Relaxed structures from a DFT study of P on Dy's site in Dy2O3 (Ia-3)

They can include metastable forms and reference structures, such as a clean host or a free molecule. Learned potentials proposed many of the starting structures, and made any amorphous part.

A periodic cell (Dy31O48P, charge +2), relaxed in r2SCAN:
80
Lattice="0 0 -10.5989 0 10.5989 0 10.5989 0 0" pbc="T T T"
Dy 7.993 2.231 -10.56
Dy 2.631 2.962 -10.535
O 9.413 9.417 -9.926
O 3.85 1.381 -9.565
O 6.835 3.906 -9.563
O 1.492 6.747 -9.574
O 9.924 1.183 -9.419
O 1.182 9.923 -9.418
O 6.358 6.832 -9.255
O 1.038 3.851 -9.22
O 4.132 9.108 -9.243
O 6.747 1.027 -9.109
O 3.913 4.24 -9.107
O 9.24 6.47 -9.11
Dy 0.043 7.997 -8.369
Dy 5.33 2.66 -8.291
Dy 2.964 0.069 -7.969
Dy 7.623 5.327 -7.959
Dy 8.367 10.555 -7.998
Dy 2.311 5.334 -7.94
Dy 0.067 2.631 -7.639
Dy 5.27 7.955 -7.626
O 9.252 4.24 -6.836
O 3.914 6.363 -6.78
O 6.69 9.56 -6.839
O 1.38 1.037 -6.75
O 4.238 1.495 -6.687
O 6.362 3.819 -6.687
O 1.037 6.838 -6.694
O 9.569 9.105 -6.748
O 9.107 1.358 -6.471
O 1.493 3.914 -6.363
O 6.778 6.682 -6.366
O 3.765 9.252 -6.362
Dy 5.296 -0.001 -5.303
Dy 10.598 0 -5.301
Dy 2.66 2.312 -5.268
Dy 7.955 2.976 -5.33
Dy 5.298 5.299 -5.302
Dy 10.597 5.298 -5.302
Dy 2.642 7.623 -5.273
Dy 7.936 8.286 -5.336
O 6.829 1.346 -4.244
O 3.818 3.916 -4.238
O 9.104 6.686 -4.24
O 1.488 9.24 -4.133
O 1.028 1.493 -3.854
O 9.56 3.761 -3.911
O 4.235 6.779 -3.917
O 6.359 9.105 -3.916
O 9.215 9.562 -3.854
O 3.906 1.039 -3.764
O 6.681 4.235 -3.823
O 1.345 6.358 -3.768
Dy 5.326 2.644 -2.977
Dy 10.529 7.966 -2.966
Dy 8.286 5.263 -2.665
Dy 2.231 0.042 -2.605
Dy 2.974 5.272 -2.644
Dy 7.633 10.531 -2.636
Dy 5.265 7.937 -2.314
Dy 10.553 2.601 -2.234
O 1.357 4.129 -1.493
O 6.684 6.359 -1.498
O 3.85 9.571 -1.496
O 6.466 1.491 -1.362
O 9.56 6.746 -1.385
O 4.238 3.766 -1.349
O 9.419 0.678 -1.182
O 0.674 9.419 -1.182
O 9.105 3.852 -1.03
O 3.762 6.692 -1.04
O 6.747 9.217 -1.04
O 1.181 1.18 -0.678
Dy 7.964 7.633 -0.072
Dy 5.298 0 -0.004
Dy -0.001 5.299 -0.003
Dy 5.298 5.298 -0.003
Dy 2.602 8.368 -0.044
P 10.595 10.595 0.001

A periodic cell (Dy31O48P), relaxed in r2SCAN:
80
Lattice="0 0 -10.5989 0 10.5989 0 10.5989 0 0" pbc="T T T"
Dy 0.015 5.286 -10.587
Dy 7.941 7.611 -10.572
Dy 2.665 2.982 -10.537
O 3.815 1.359 -9.554
O 6.785 3.904 -9.577
O 1.499 6.754 -9.54
O 1.346 9.819 -9.466
O 8.902 9.063 -9.322
O 1.079 3.829 -9.201
O 6.325 6.757 -9.227
O 4.21 9.062 -9.214
O 6.637 1.002 -9.12
O 9.366 1.715 -9.081
O 3.913 4.236 -9.116
O 9.263 6.291 -9.075
Dy 5.333 2.632 -8.313
Dy 10.522 7.97 -8.332
Dy 8.326 0.048 -7.986
Dy 7.618 5.256 -7.96
Dy 3.008 0.037 -7.95
Dy 2.308 5.326 -7.937
Dy 10.577 2.658 -7.597
Dy 5.334 7.941 -7.603
O 1.385 1.018 -6.796
O 9.23 4.272 -6.752
O 3.946 6.344 -6.792
O 6.689 9.561 -6.796
O 4.243 1.476 -6.706
O 6.356 3.776 -6.671
O 1.048 6.826 -6.678
O 9.639 9.123 -6.632
O 6.824 6.658 -6.351
O 3.789 9.225 -6.358
O 1.525 3.961 -6.317
O 9.155 1.382 -6.243
Dy 0.001 0.013 -5.268
Dy 2.666 2.321 -5.315
Dy 7.97 2.989 -5.271
Dy 0.009 5.325 -5.305
Dy 5.322 5.289 -5.304
Dy 2.661 7.599 -5.293
Dy 7.974 8.306 -5.326
Dy 5.328 10.588 -5.326
O 6.774 1.368 -4.28
O 3.826 3.911 -4.26
O 9.126 6.702 -4.23
O 1.536 9.213 -4.18
O 6.337 9.07 -3.969
O 1.122 1.504 -3.87
O 9.584 3.84 -3.914
O 4.253 6.761 -3.934
O 3.949 1.04 -3.828
O 6.692 4.259 -3.791
O 1.371 6.349 -3.768
O 9.234 9.538 -3.797
Dy 5.324 2.638 -2.994
Dy 10.565 7.947 -2.986
Dy 7.602 0.009 -2.657
Dy 2.993 5.253 -2.657
Dy 2.393 10.59 -2.719
Dy 8.303 5.315 -2.634
Dy 10.549 2.665 -2.34
Dy 5.333 7.918 -2.344
O 9.057 1.294 -1.764
O 1.407 4.171 -1.458
O 6.668 6.319 -1.508
O 3.931 9.498 -1.525
O 6.256 1.441 -1.379
O 4.238 3.763 -1.367
O 9.595 6.828 -1.346
O 1.041 9.226 -1.279
O 3.812 6.632 -1.064
O 6.789 9.195 -1.061
O 9.119 3.997 -1.019
O 1.453 1.067 -0.826
P 0.511 10.421 -0.192
Dy 8 2.279 -0.037
Dy 5.325 5.256 -0.016
Dy 2.757 8.229 -0.02
Dy 5.33 10.578 -0.004

A periodic cell (Dy31O48P, charge +1, atomic moments summing to 0.7 μB), relaxed in r2SCAN:
80
Lattice="0 0 -10.5989 0 10.5989 0 10.5989 0 0" pbc="T T T"
Dy 2.683 3.03 -10.531
P 0.27 0.293 -10.322
O 3.833 1.385 -9.563
O 6.801 3.914 -9.579
O 1.47 6.775 -9.53
O 9.971 1.237 -9.431
O 8.961 9.118 -9.401
O 1.155 9.983 -9.376
O 1.036 3.836 -9.216
O 6.316 6.788 -9.244
O 4.158 9.133 -9.207
O 6.769 1.073 -9.124
O 3.906 4.258 -9.117
O 9.238 6.311 -9.098
Dy 5.335 2.659 -8.31
Dy 10.499 7.947 -8.333
Dy 7.597 5.298 -7.962
Dy 3.028 0.07 -7.915
Dy 2.282 5.339 -7.941
Dy 8.26 10.511 -7.928
Dy 0.068 2.685 -7.569
Dy 5.276 7.938 -7.62
O 1.382 1.036 -6.763
O 9.226 4.238 -6.816
O 3.908 6.342 -6.799
O 6.655 9.54 -6.8
O 4.254 1.483 -6.689
O 6.34 3.8 -6.687
O 1.015 6.803 -6.687
O 9.577 9.097 -6.635
O 9.127 1.392 -6.446
O 6.773 6.666 -6.364
O 3.781 9.229 -6.359
O 1.482 3.909 -6.342
Dy 2.656 2.286 -5.259
Dy 7.935 2.978 -5.32
Dy 5.293 5.295 -5.302
Dy 10.569 5.32 -5.308
Dy 2.631 7.599 -5.304
Dy 7.94 8.264 -5.295
Dy 5.289 10.57 -5.277
Dy 10.574 10.597 -5.281
O 6.792 1.354 -4.276
O 3.798 3.912 -4.257
O 9.071 6.646 -4.265
O 1.498 9.241 -4.288
O 9.539 3.79 -3.939
O 4.231 6.78 -3.933
O 6.339 9.077 -3.945
O 3.913 1.019 -3.794
O 1.068 1.474 -3.824
O 6.663 4.234 -3.822
O 1.354 6.318 -3.81
O 9.217 9.546 -3.811
Dy 5.297 2.635 -2.999
Dy 10.585 7.943 -2.982
Dy 2.978 5.276 -2.663
Dy 8.262 5.301 -2.659
Dy 2.266 10.506 -2.655
Dy 7.625 10.589 -2.646
Dy 10.511 2.667 -2.328
Dy 5.303 7.942 -2.335
O 9.138 1.175 -1.597
O 1.387 4.157 -1.473
O 6.648 6.334 -1.526
O 1.199 8.962 -1.485
O 3.963 9.582 -1.502
O 6.319 1.501 -1.36
O 4.238 3.78 -1.369
O 9.54 6.786 -1.381
O 3.794 6.659 -1.056
O 6.785 9.217 -1.056
O 9.096 3.961 -1.021
O 1.225 1.175 -0.62
Dy 7.946 2.269 -0.088
Dy 2.669 8.266 -0.086
Dy 5.319 5.29 -0.029
Dy 10.595 5.319 -0.022
Dy 7.942 7.618 -0.009
Dy 5.316 10.575 -0.001

A periodic cell (Dy31O48P, charge +2), relaxed in r2SCAN:
80
Lattice="0 0 -10.5989 0 10.5989 0 10.5989 0 0" pbc="T T T"
Dy 7.916 2.32 -10.595
Dy 5.309 5.278 -10.582
Dy 7.957 7.61 -10.591
Dy 5.326 10.486 -10.585
O 6.787 3.917 -9.544
O 1.498 6.721 -9.53
O 4.468 8.82 -9.505
O 9.193 9.235 -9.538
O 9.54 1.499 -9.228
O 1.024 3.842 -9.242
O 6.392 6.753 -9.207
O 6.612 1.036 -9.098
O 3.907 4.135 -9.085
O 9.256 6.365 -9.089
O 3.398 0.921 -8.912
O 1.61 9.721 -8.86
Dy 10.59 7.911 -8.259
Dy 5.306 2.63 -8.178
Dy 8.289 0 -7.95
Dy 2.32 5.299 -7.953
Dy 7.621 5.299 -7.952
P 2.573 10.595 -7.951
Dy 5.306 7.966 -7.723
Dy 10.591 2.687 -7.644
O 1.614 0.878 -7.046
O 3.384 9.66 -6.987
O 9.256 4.235 -6.814
O 3.906 6.461 -6.819
O 6.611 9.563 -6.804
O 6.393 3.844 -6.696
O 1.026 6.757 -6.663
O 9.54 9.101 -6.674
O 9.193 1.365 -6.362
O 4.466 1.772 -6.399
O 1.498 3.878 -6.376
O 6.788 6.681 -6.36
Dy 5.331 0.114 -5.313
Dy 2.728 2.36 -5.269
Dy 7.958 2.991 -5.31
Dy 5.309 5.322 -5.322
Dy 10.583 5.276 -5.296
Dy 2.577 7.581 -5.295
Dy 7.917 8.278 -5.309
Dy 10.579 10.552 -5.263
O 6.811 1.359 -4.277
O 9.111 6.676 -4.25
O 1.533 9.224 -4.274
O 3.802 3.956 -4.231
O 1.043 1.486 -3.983
O 4.235 6.832 -3.963
O 9.546 3.797 -3.929
O 6.343 9.121 -3.929
O 3.936 1.037 -3.77
O 6.668 4.26 -3.83
O 1.393 6.36 -3.839
O 9.256 9.566 -3.811
Dy 5.306 2.657 -2.979
Dy 10.593 7.946 -2.97
Dy 2.319 0.001 -2.652
Dy 7.606 0 -2.65
Dy 3 5.302 -2.653
Dy 8.274 5.3 -2.652
Dy 10.591 2.653 -2.334
Dy 5.304 7.945 -2.325
O 9.256 1.032 -1.493
O 1.392 4.241 -1.47
O 6.667 6.342 -1.476
O 3.934 9.566 -1.532
O 6.342 1.478 -1.374
O 9.545 6.804 -1.375
O 4.235 3.77 -1.344
O 1.042 9.115 -1.321
O 9.111 3.924 -1.052
O 3.802 6.645 -1.074
O 1.534 1.377 -1.029
O 6.809 9.241 -1.025
Dy 10.579 0.048 -0.04
Dy 2.576 3.024 -0.015
Dy 10.583 5.325 -0.009
Dy 2.727 8.241 -0.036

A periodic cell (Dy31O48P), relaxed in r2SCAN:
80
Lattice="0 0 -10.5989 0 10.5989 0 10.5989 0 0" pbc="T T T"
Dy 7.942 2.3 -10.593
Dy 2.729 8.264 -10.575
Dy 5.305 10.588 -10.577
O 4.104 1.626 -9.963
O 6.792 3.916 -9.578
O 1.491 6.689 -9.533
O 9.185 9.218 -9.528
O 4.437 8.905 -9.427
O 9.574 1.479 -9.206
O 1.036 3.802 -9.225
O 6.39 6.776 -9.211
O 6.73 1.014 -9.091
O 3.919 4.315 -9.1
O 9.242 6.326 -9.106
O 1.539 9.543 -8.688
Dy 5.255 2.588 -8.34
Dy 10.575 7.885 -8.23
Dy 2.304 5.285 -7.955
Dy 7.603 5.277 -7.965
Dy 8.304 10.577 -7.935
P 2.601 10.464 -7.779
Dy 5.28 7.957 -7.701
Dy 0.014 2.644 -7.619
O 1.506 0.728 -6.833
O 9.261 4.215 -6.832
O 3.898 6.418 -6.804
O 6.602 9.545 -6.806
O 6.384 3.841 -6.703
O 3.299 9.417 -6.661
O 1.012 6.732 -6.645
O 9.516 9.056 -6.637
O 4.413 1.719 -6.503
O 1.495 3.845 -6.36
O 6.783 6.669 -6.362
O 9.176 1.347 -6.339
Dy 5.289 0.092 -5.348
Dy 2.715 2.306 -5.285
Dy 7.931 2.982 -5.336
Dy 5.293 5.292 -5.347
Dy 10.586 5.254 -5.28
Dy 2.585 7.606 -5.308
Dy 7.898 8.259 -5.291
Dy 10.581 10.534 -5.236
O 6.782 1.355 -4.316
O 3.79 3.939 -4.262
O 9.099 6.649 -4.246
O 1.496 9.204 -4.189
O 1.034 1.475 -3.956
O 4.241 6.835 -3.97
O 6.312 9.129 -3.953
O 9.528 3.772 -3.937
O 3.928 1.031 -3.776
O 6.663 4.251 -3.833
O 1.363 6.353 -3.836
O 9.229 9.515 -3.784
Dy 5.308 2.657 -2.978
Dy 10.594 7.928 -2.95
Dy 3.002 5.326 -2.672
Dy 7.607 10.595 -2.663
Dy 8.275 5.275 -2.648
Dy 2.318 10.597 -2.612
Dy 0.009 2.648 -2.321
Dy 5.307 7.967 -2.32
O 1.362 4.283 -1.552
O 9.273 0.998 -1.47
O 6.68 6.348 -1.497
O 3.93 9.543 -1.529
O 6.429 1.505 -1.428
O 4.276 3.883 -1.429
O 9.547 6.774 -1.367
O 1.045 9.102 -1.277
O 9.117 3.906 -1.052
O 3.797 6.684 -1.062
O 6.859 9.214 -1.098
O 1.487 1.391 -1.039
Dy 0.001 0.047 -0.008
Dy 2.691 3.032 -0.042
Dy 0.006 5.292 -0.005
Dy 5.309 5.306 -0.003
Dy 7.962 7.613 -0.004

A periodic cell (Dy31O48P, charge +1, atomic moments summing to 0.7 μB), relaxed in r2SCAN:
80
Lattice="0 0 -10.5989 0 10.5989 0 10.5989 0 0" pbc="T T T"
Dy 7.941 2.304 -10.592
Dy 5.279 10.596 -10.564
O 3.947 1.501 -9.773
O 6.789 3.91 -9.579
O 1.485 6.722 -9.527
O 9.215 9.217 -9.528
O 4.388 8.948 -9.384
O 9.582 1.482 -9.218
O 1.043 3.821 -9.233
O 6.392 6.776 -9.224
O 6.717 1.022 -9.098
O 3.926 4.298 -9.1
O 9.239 6.325 -9.097
O 1.604 9.623 -8.724
Dy 5.25 2.585 -8.316
Dy 10.556 7.861 -8.243
Dy 2.318 5.297 -7.961
Dy 7.594 5.266 -7.969
Dy 8.311 10.588 -7.949
Dy 5.306 7.939 -7.724
P 2.523 10.385 -7.698
Dy 10.595 2.683 -7.638
O 1.559 0.747 -6.899
O 9.25 4.227 -6.834
O 3.904 6.446 -6.796
O 6.604 9.544 -6.811
O 6.362 3.822 -6.69
O 3.262 9.425 -6.709
O 4.327 1.608 -6.569
O 1.015 6.737 -6.648
O 9.533 9.074 -6.644
O 9.199 1.357 -6.351
O 1.497 3.844 -6.375
O 6.796 6.667 -6.37
Dy 5.337 0.111 -5.325
Dy 2.731 2.33 -5.273
Dy 7.944 2.99 -5.334
Dy 5.309 5.31 -5.334
Dy 10.586 5.257 -5.283
Dy 2.575 7.566 -5.276
Dy 7.908 8.257 -5.295
Dy 10.547 10.542 -5.21
O 6.801 1.363 -4.309
O 3.81 3.944 -4.265
O 9.113 6.66 -4.249
O 1.504 9.211 -4.22
O 1.049 1.483 -3.986
O 4.241 6.828 -3.957
O 6.32 9.127 -3.956
O 9.535 3.781 -3.942
O 3.946 1.04 -3.784
O 6.676 4.256 -3.831
O 1.371 6.347 -3.829
O 9.231 9.53 -3.782
Dy 5.318 2.664 -2.98
Dy 10.594 7.93 -2.948
Dy 3.006 5.305 -2.657
Dy 2.332 0.003 -2.629
Dy 8.286 5.288 -2.649
Dy 7.595 10.591 -2.642
Dy 0.015 2.661 -2.332
Dy 5.321 7.961 -2.32
O 9.262 1.013 -1.491
O 1.367 4.279 -1.541
O 6.687 6.345 -1.494
O 3.936 9.54 -1.533
O 6.4 1.506 -1.41
O 4.274 3.844 -1.406
O 9.556 6.783 -1.367
O 1.059 9.107 -1.286
O 1.489 1.389 -1.065
O 9.122 3.91 -1.055
O 3.81 6.671 -1.065
O 6.847 9.218 -1.074
Dy 10.586 0.059 -0.046
Dy 2.682 3.009 -0.02
Dy 0.012 5.295 -0.019
Dy 5.315 5.292 -0.002
Dy 7.968 7.618 -0.015
Dy 2.746 8.253 -0.005

A periodic cell (Dy31O48P, charge +2), relaxed in r2SCAN:
80
Lattice="0 0 -10.5989 0 10.5989 0 10.5989 0 0" pbc="T T T"
Dy 5.245 5.305 -10.592
Dy 10.558 5.288 -10.587
Dy 7.896 7.576 -10.565
Dy 5.29 10.579 -10.567
Dy 2.651 3.012 -10.533
Dy 2.61 8.336 -10.416
O 10.005 0.938 -9.726
O 3.783 1.357 -9.572
O 6.775 3.881 -9.59
O 1.447 6.622 -9.588
O 8.833 9.004 -9.312
O 0.99 3.76 -9.23
O 6.284 6.737 -9.206
O 4.297 9.094 -9.211
O 6.743 1.065 -9.115
O 3.875 4.223 -9.094
O 9.186 6.223 -9.143
O 1.491 9.341 -8.832
Dy 5.284 2.64 -8.277
Dy 10.528 7.955 -8.295
Dy 7.577 5.279 -7.96
Dy 2.268 5.324 -7.943
Dy 8.241 10.466 -7.928
Dy 2.969 10.576 -7.9
Dy 0.084 2.649 -7.566
Dy 5.284 7.916 -7.581
O 9.221 4.214 -6.826
O 3.879 6.343 -6.779
O 6.645 9.542 -6.76
O 1.389 1.049 -6.725
O 6.315 3.799 -6.684
O 1.009 6.773 -6.659
O 4.267 1.51 -6.636
O 9.552 9.081 -6.576
O 9.138 1.368 -6.467
O 1.443 3.905 -6.347
O 6.787 6.659 -6.327
O 3.788 9.223 -6.287
Dy 7.915 2.964 -5.361
Dy 2.665 2.333 -5.291
Dy 5.268 5.301 -5.299
Dy 10.548 5.334 -5.329
Dy 2.607 7.609 -5.282
Dy 7.904 8.284 -5.275
Dy 5.282 10.592 -5.291
Dy 10.57 10.592 -5.301
O 6.802 1.35 -4.245
O 3.793 3.93 -4.229
O 9.085 6.707 -4.207
O 1.476 9.225 -4.057
O 9.488 3.834 -3.98
O 1.052 1.523 -3.882
O 4.205 6.795 -3.915
O 6.301 9.105 -3.883
O 3.905 1.042 -3.755
O 6.655 4.237 -3.837
O 1.304 6.347 -3.768
O 9.195 9.569 -3.778
Dy 5.307 2.675 -2.987
Dy 10.47 7.92 -2.973
Dy 2.311 0.071 -2.679
Dy 8.21 5.308 -2.655
Dy 7.548 10.52 -2.677
Dy 2.962 5.31 -2.635
Dy 10.574 2.823 -2.438
Dy 5.201 7.938 -2.267
O 9.414 0.944 -1.485
O 1.367 4.193 -1.51
O 6.582 6.32 -1.524
O 6.426 1.505 -1.372
O 4.224 3.769 -1.357
O 9.532 6.781 -1.362
O 3.744 9.57 -1.404
O 9.059 3.864 -1.104
O 6.714 9.213 -1.055
O 3.73 6.686 -1
O 1.196 1.346 -0.887
O 0.4 9.651 -0.9
P 10.548 0.468 -0.495
Dy 7.883 2.31 -0.015

A periodic cell (Dy31O48P, charge +2), relaxed in r2SCAN:
80
Lattice="0 0 -10.5989 0 10.5989 0 10.5989 0 0" pbc="T T T"
Dy 7.912 7.596 -10.586
Dy 2.723 8.254 -10.563
Dy 5.319 10.58 -10.593
P 0.534 0.115 -10.543
Dy 2.7 3.031 -10.519
O 9.992 0.897 -9.831
O 6.822 3.876 -9.596
O 3.855 1.371 -9.542
O 1.469 6.769 -9.517
O 1.333 9.949 -9.407
O 8.907 9 -9.327
O 6.791 1.034 -9.162
O 1.032 3.802 -9.197
O 6.307 6.751 -9.221
O 4.178 9.062 -9.203
O 3.922 4.249 -9.081
O 9.244 6.257 -9.08
Dy 5.367 2.637 -8.316
Dy 10.482 7.897 -8.299
Dy 7.599 5.26 -7.96
Dy 8.264 10.475 -7.95
Dy 3.036 0.063 -7.9
Dy 2.298 5.342 -7.923
Dy 5.288 7.899 -7.592
Dy 0.083 2.693 -7.55
O 1.39 1.026 -6.769
O 9.242 4.235 -6.791
O 3.897 6.342 -6.757
O 6.656 9.534 -6.805
O 4.262 1.482 -6.685
O 6.35 3.78 -6.675
O 1.028 6.802 -6.65
O 9.595 9.088 -6.612
O 9.143 1.375 -6.469
O 1.466 3.909 -6.339
O 6.789 6.646 -6.346
O 3.758 9.223 -6.335
Dy 10.56 0.007 -5.279
Dy 2.673 2.313 -5.288
Dy 7.942 2.964 -5.313
Dy 5.295 5.285 -5.291
Dy 10.572 5.336 -5.285
Dy 2.622 7.609 -5.251
Dy 7.922 8.269 -5.298
Dy 5.291 10.569 -5.295
O 6.762 1.349 -4.295
O 3.796 3.912 -4.244
O 9.102 6.706 -4.202
O 1.479 9.231 -4.087
O 6.292 9.054 -3.956
O 1.081 1.517 -3.876
O 9.536 3.838 -3.942
O 4.217 6.763 -3.912
O 3.899 1.022 -3.787
O 6.676 4.23 -3.813
O 9.185 9.542 -3.834
O 1.319 6.364 -3.739
Dy 5.304 2.649 -2.999
Dy 10.478 7.968 -2.955
Dy 2.306 0.054 -2.681
Dy 7.579 10.581 -2.686
Dy 2.966 5.271 -2.638
Dy 8.255 5.3 -2.636
Dy 10.525 2.715 -2.375
Dy 5.271 7.927 -2.319
O 9.058 1.283 -1.836
O 6.624 6.324 -1.526
O 3.8 9.53 -1.467
O 6.281 1.47 -1.366
O 4.242 3.779 -1.367
O 1.398 4.172 -1.444
O 9.564 6.802 -1.343
O 6.744 9.203 -1.055
O 0.457 9.597 -1.056
O 9.098 3.965 -1.017
O 3.768 6.662 -1.014
O 1.415 1.199 -0.701
Dy 7.972 2.217 -0.155
Dy 5.324 5.26 -0.01
Dy 10.593 5.286 -0.004

A periodic cell (Dy31O48P, charge +1, atomic moments summing to 0.7 μB), relaxed in r2SCAN:
80
Lattice="0 0 -10.5989 0 10.5989 0 10.5989 0 0" pbc="T T T"
Dy 7.837 2.393 -10.57
Dy 10.579 5.326 -10.585
Dy 5.268 5.354 -10.588
Dy 7.952 7.621 -10.586
Dy 2.584 8.36 -10.555
Dy 5.309 10.588 -10.571
Dy 2.675 3.025 -10.52
O 3.804 1.389 -9.565
O 1.468 6.656 -9.582
O 9.822 1.36 -9.476
O 6.763 3.954 -9.546
O 8.955 9.182 -9.441
O 1.026 3.81 -9.218
O 6.332 6.802 -9.213
O 4.311 9.152 -9.205
O 6.729 1.121 -9.077
O 3.884 4.255 -9.102
O 9.214 6.306 -9.131
O 1.453 9.464 -8.945
Dy 10.571 8.016 -8.325
Dy 5.277 2.676 -8.248
Dy 2.276 5.346 -7.938
Dy 7.603 5.335 -7.941
Dy 8.257 10.534 -7.918
Dy 2.982 10.592 -7.927
Dy 0.075 2.688 -7.556
Dy 5.296 7.966 -7.592
O 9.231 4.255 -6.807
O 3.915 6.353 -6.801
O 6.672 9.571 -6.764
O 1.392 1.083 -6.723
O 6.34 3.832 -6.673
O 1.02 6.805 -6.677
O 4.265 1.531 -6.627
O 9.549 9.114 -6.616
O 9.132 1.403 -6.439
O 1.479 3.928 -6.326
O 6.796 6.693 -6.33
O 3.819 9.236 -6.316
Dy 5.282 0.011 -5.274
Dy 10.596 0.003 -5.303
Dy 7.934 2.993 -5.335
Dy 5.29 5.324 -5.293
Dy 10.577 5.35 -5.312
Dy 2.639 7.613 -5.314
Dy 7.944 8.294 -5.27
Dy 2.665 2.314 -5.244
O 1.508 9.25 -4.274
O 6.823 1.369 -4.24
O 3.814 3.942 -4.232
O 9.077 6.675 -4.245
O 9.538 3.809 -3.939
O 4.239 6.815 -3.918
O 6.352 9.128 -3.885
O 3.924 1.051 -3.758
O 1.049 1.483 -3.805
O 6.67 4.253 -3.826
O 1.359 6.34 -3.795
O 9.234 9.601 -3.768
Dy 5.307 2.67 -2.982
Dy -0.001 7.96 -2.956
Dy 8.246 5.327 -2.655
Dy 7.581 10.538 -2.655
Dy 2.991 5.318 -2.647
Dy 2.265 10.519 -2.64
Dy 10.571 2.758 -2.368
Dy 5.259 7.962 -2.279
O 1.38 4.154 -1.512
O 6.633 6.345 -1.502
O 1.145 9.04 -1.453
O 3.934 9.62 -1.461
O 6.441 1.532 -1.371
O 9.536 6.77 -1.381
O 9.364 0.87 -1.253
O 4.249 3.796 -1.342
O 9.084 3.873 -1.074
O 3.775 6.693 -1.028
O 6.775 9.231 -1.047
O 1.114 1.268 -0.659
P 10.416 0.569 -0.105
